Relaxed structures: Co3Ni2Si10

A uniaxial stress strained Co3Ni2Si10 along [001]. Positive strain is tensile. Indices refer to the conventional cell of the ordered crystal (C2/m). On the cubic axes of the simpler crystal in which Co and Ni aren't told apart, [001] is of the type <433>. The atoms and the rest of the lattice relaxed, so that the only stress is the imposed one.

Co3Ni2Si10 (C2/m), -2% uniaxial strain along [001], relaxed in PBEsol:
{"group": "C2/m", "cell": {"a": 6.54, "b": 3.791, "c": 15.232, "beta": 97.55}, "sites": [["Co", "2d", 0, 0.5, 0.5], ["Co", "4i", 0.2, 0.5, 0.1005], ["Ni", "4i", 0.0999, 0, 0.3], ["Si", "4i", 0.048, 0, 0.1455], ["Si", "4i", 0.05, 0.5, 0.6492], ["Si", "4i", 0.1498, 0.5, 0.9497], ["Si", "4i", 0.1515, 0, 0.4533], ["Si", "4i", 0.2495, 0.5, 0.2485]]}

Co3Ni2Si10 (C2/m), -1% uniaxial strain along [001], relaxed in PBEsol:
{"group": "C2/m", "cell": {"a": 6.534, "b": 3.779, "c": 15.387, "beta": 97.88}, "sites": [["Co", "2d", 0, 0.5, 0.5], ["Co", "4i", 0.2001, 0.5, 0.1005], ["Ni", "4i", 0.1, 0, 0.3], ["Si", "4i", 0.0485, 0, 0.146], ["Si", "4i", 0.0496, 0.5, 0.6487], ["Si", "4i", 0.1501, 0.5, 0.9503], ["Si", "4i", 0.151, 0, 0.4528], ["Si", "4i", 0.2493, 0.5, 0.2479]]}

Co3Ni2Si10 (C2/m), +1% uniaxial strain along [001], relaxed in PBEsol:
{"group": "C2/m", "cell": {"a": 6.524, "b": 3.754, "c": 15.698, "beta": 98.46}, "sites": [["Co", "2d", 0, 0.5, 0.5], ["Co", "4i", 0.2003, 0.5, 0.1005], ["Ni", "4i", 0.1, 0, 0.3001], ["Si", "4i", 0.0491, 0.5, 0.6476], ["Si", "4i", 0.0495, 0, 0.147], ["Si", "4i", 0.1503, 0, 0.4518], ["Si", "4i", 0.1506, 0.5, 0.9514], ["Si", "4i", 0.2488, 0.5, 0.2468]]}

Co3Ni2Si10 (C2/m), +2% uniaxial strain along [001], relaxed in PBEsol:
{"group": "C2/m", "cell": {"a": 6.516, "b": 3.741, "c": 15.853, "beta": 98.66}, "sites": [["Co", "2d", 0, 0.5, 0.5], ["Co", "4i", 0.2004, 0.5, 0.1005], ["Ni", "4i", 0.1001, 0, 0.3002], ["Si", "4i", 0.0488, 0.5, 0.647], ["Si", "4i", 0.0498, 0, 0.1475], ["Si", "4i", 0.15, 0, 0.4513], ["Si", "4i", 0.1508, 0.5, 0.9519], ["Si", "4i", 0.2487, 0.5, 0.2462]]}

Co3Ni2Si10 (C2/m), +2% uniaxial strain along [001], other dimensions held, relaxed in PBEsol:
{"group": "C2/m", "cell": {"a": 6.531, "b": 3.766, "c": 15.853, "beta": 98.35}, "sites": [["Co", "2d", 0, 0.5, 0.5], ["Co", "4i", 0.2003, 0.5, 0.1005], ["Ni", "4i", 0.1001, 0, 0.3002], ["Si", "4i", 0.0488, 0.5, 0.6472], ["Si", "4i", 0.0496, 0, 0.1473], ["Si", "4i", 0.1501, 0, 0.4515], ["Si", "4i", 0.1509, 0.5, 0.9518], ["Si", "4i", 0.2485, 0.5, 0.2464]]}
